Tetragonal Y2HfInN from first principles

The starting structure is a calculated one from the Alexandria database (agm001614610).

Method
Structure relaxed by r2SCAN in our DFT code. Relaxed separately: PBEsol (our DFT code).

Computing times, on virtual CPUs of a shared AMD EPYC server
Method | k-points | One run
r2SCAN (our DFT code) | 8×8×9 | 36 s on 1 CPU
r2SCAN (VASP) | 8×8×9 | not given
PBEsol (our DFT code) | 8×8×9 | 28 s on 1 CPU
r2SCAN+SOC (VASP) | 8×8×9 | not given
r2SCAN+rVV10 (our DFT code) | 8×8×9 | 29 s on 1 CPU
TM (VASP) | 8×8×9 | not given
HSE06 (our DFT code) | 7×7×7 | 38 s on 4 CPUs
HSE12s (our DFT code) | 5×5×5 | 30 s on 2 CPUs
One run is the wall time to compute the 5-atom cell from scratch, at fixed geometry with those k-points, plus any analysis of its bands, orbitals and charges, which differs between methods.

The plasma energy is the unscreened one, from the bands' slopes on the Fermi surface, which was sampled on a fine grid of its own, and not on the k-mesh. It is not the plasmon's energy, which is shifted by transitions between bands. Among metals that have been measured, Drude fits to optical data mostly come within 10% of such values for simple and noble metals. They are up to about 40% lower for transition metals and their compounds, and lower still for strongly correlated ones. The mean over directions is a root mean square. Spin-orbit coupling can matter with Hf: in tests on metals with 5d elements, it lowered the plasma energy by 5% typically and 17% at most. The product ρλ of resistivity and mean free path follows from the Fermi surface alone, which was sampled on a fine grid of its own, and not on the k-mesh. It assumes one mean free path λ for all electrons, and gives neither ρ nor λ by itself. The smaller it is, the less resistivity a thin film's or wire's surfaces add. As a guide to real films it is rough: among metals that have been measured, fits to resistivity against thickness match it for some, and are larger for most, at times tenfold. The mean over directions is a harmonic one. Spin-orbit coupling can matter with Hf: in tests on W and Pt, it raised ρλ by 10 to 25%.

Properties
Method | Formation energy (eV/atom) | Volume per atom (Å³) | Drude plasma energy (mean over directions), in eV | Resistivity times mean free path, ρλ (mean over directions), in 10⁻¹⁶ Ω m²
r2SCAN | −1.027 | 20.70 | 3.90 | 13.7
PBEsol | −0.992 | 20.09 | 3.95 | 13.6

It has no band gap in r2SCAN, and the states at the Fermi level are mainly Y d and Hf d. It has none in HSE06 either.

Stability
At 0 K, the machine-learned potential SevenNet-0 finds it unstable, with imaginary vibration in a supercell of 80 atoms (down to 34i cm⁻¹).

Structure
Tetragonal, P4/mmm (No. 123), with a = 4.845 Å, c = 4.409 Å
N 1b (0, 0, 1/2)
Y 2e (0, 1/2, 1/2)
In 1c (1/2, 1/2, 0)
Hf 1a (0, 0, 0)